Computed properties of Y3Cu2 (P-3m1)

This crystal was derived from Y3Rh2 (P-3m1) by replacing Rh by Cu.

We optimised the atoms and lattice with plane-wave r2SCAN in our DFT code, keeping the symmetry. For comparison we relaxed it with the hybrid HSE06 (our DFT code).

Computing times, on virtual CPUs of a shared AMD EPYC server
Method | k-points | One run
r2SCAN (our DFT code) | 9×9×6 | 35 s on 1 CPU
r2SCAN-L (VASP) | 9×9×6 | not given
r2SCAN+D3(BJ)-ATM (our DFT code) | 9×9×6 | 80 s on 1 CPU
HSE06 (our DFT code) | 7×7×5 | 59 s on 4 CPUs
HSE12s+SOC (our DFT code) | 7×7×5 | 56 s on 16 CPUs
One run is the wall time to compute the 5-atom cell from scratch, at fixed geometry with those k-points, plus any analysis of its bands, orbitals and charges, which differs between methods.

A machine-learned potential finds that this structure, once disturbed, distorts and gains at least 52 meV per atom. The plasma energy is the unscreened one, from the bands' slopes on the Fermi surface, which was sampled on a fine grid of its own, and not on the k-mesh. It is not the plasmon's energy, which is shifted by transitions between bands. Among metals that have been measured, Drude fits to optical data mostly come within 10% of such values for simple and noble metals. They are up to about 40% lower for transition metals and their compounds, and lower still for strongly correlated ones. The mean over directions is a root mean square. The product ρλ of resistivity and mean free path follows from the Fermi surface alone, which was sampled on a fine grid of its own, and not on the k-mesh. It assumes one mean free path λ for all electrons, and gives neither ρ nor λ by itself. The smaller it is, the less resistivity a thin film's or wire's surfaces add. As a guide to real films it is rough: among metals that have been measured, fits to resistivity against thickness match it for some, and are larger for most, at times tenfold. The mean over directions is a harmonic one. HSE06 tends to make a metal's bands too wide and its moments too large, so a GGA is often nearer to measurement.

data_Y3Cu2
_symmetry_space_group_name_H-M 'P-3m1'
_symmetry_Int_Tables_number 164
_cell_length_a 4.844
_cell_length_b 4.844
_cell_length_c 5.961
_cell_angle_alpha 90
_cell_angle_beta 90
_cell_angle_gamma 120
loop_
_atom_site_label
_atom_site_fract_x
_atom_site_fract_y
_atom_site_fract_z
Y1 0 0 0
Y2 0.3333 0.6667 0.3363
Cu1 0.6667 0.3333 0.1495

Formation energy (eV/atom): r2SCAN gives −0.085, HSE06 gives −0.081
Volume per atom (Å³): r2SCAN gives 24.22, HSE06 gives 24.84
Drude plasma energy (mean over directions), in eV: r2SCAN gives 3.62
Resistivity times mean free path, ρλ (mean over directions), in 10⁻¹⁶ Ω m²: r2SCAN gives 15.4

It has no band gap in r2SCAN, and the states at the Fermi level are mainly Y d. It has none in HSE06 or HSE12s+SOC either. Local-orbital LDA in the program SIESTA disagrees on the volume per atom, giving 22.05 Å³.

At 0 K, PBEsol in our DFT code finds no imaginary vibration at the zone centre, though the machine-learned potential PET-MAD-S 1.6 finds it unstable, with imaginary vibration in a supercell of 40 atoms (down to 26i cm⁻¹).